Crystal record: HfZrGa2 (Amm2)

The starting structure is a calculated one from the Alexandria database (agm003617916).

r2SCAN: meta-GGA DFT (our DFT code), gave the structure
PBEsol: plane-wave DFT (our DFT code), relaxed for itself

Computing times, on virtual CPUs of a shared AMD EPYC server
Method | k-points | One run
r2SCAN (our DFT code) | 9×10×10 | 77 s on 1 CPU
PBEsol (our DFT code) | 9×10×10 | 46 s on 1 CPU
TASK (VASP) | 9×10×10 | not given
MS2 (GPAW) | 9×10×10 | not given
HSE06 (our DFT code) | 7×8×8 | 60 s on 4 CPUs
One run is the wall time to compute the 4-atom cell from scratch, at fixed geometry with those k-points, plus any analysis of its bands, orbitals and charges, which differs between methods.

The plasma energy is the unscreened one, from the bands' slopes on the Fermi surface, which was sampled on a fine grid of its own, and not on the k-mesh. It is not the plasmon's energy, which is shifted by transitions between bands. Among metals that have been measured, Drude fits to optical data mostly come within 10% of such values for simple and noble metals. They are up to about 40% lower for transition metals and their compounds, and lower still for strongly correlated ones. The mean over directions is a root mean square. Spin-orbit coupling can matter with Hf: in tests on metals with 5d elements, it lowered the plasma energy by 5% typically and 17% at most. The resistivity is only the part that phonons cause in a perfect, ordered crystal, by the Boltzmann equation with harmonic phonons and no thermal expansion. In tests, half of 74 compounds measured 1.1 to 2 times r2SCAN's value, or 1.2 to 2.1 times PBEsol's, in part from their defects. A quarter measured more, carbides often several times as much, and a few about a third less than was computed. Spin-orbit coupling is left out, and can matter with Hf: in tests with Ta, W, Re, Ir and Pt, leaving it out put the resistivity 4 to 36% low. The mean over directions is the inverse of the mean conductivity, and is near a polycrystal's value.

The crystal is orthorhombic (Amm2). Its primitive cell in extended XYZ format, in Å:
4
Lattice="3.7993 0 0 0 1.9589 5.065 0 -1.9589 5.065" pbc="T T T"
Ga 0 0 2.785
Ga 1.9 0 4.432
Zr 1.9 0 7.226
Hf 0 0 10.121

At 0 K, r2SCAN finds no imaginary vibration in a supercell of 256 atoms.

Property | Method and value
Formation energy (eV/atom) | r2SCAN gives −0.667, PBEsol gives −0.628
Volume per atom (Å³) | r2SCAN gives 18.85, PBEsol gives 18.44
Resistivity from phonons at 300 K (mean over directions), in μΩ cm | r2SCAN gives 23.7, PBEsol gives 24.0
Drude plasma energy (mean over directions), in eV | r2SCAN gives 4.20, PBEsol gives 4.12

It has no band gap in r2SCAN, and the states at the Fermi level are mainly Zr d and Hf d. It has none in HSE06 either.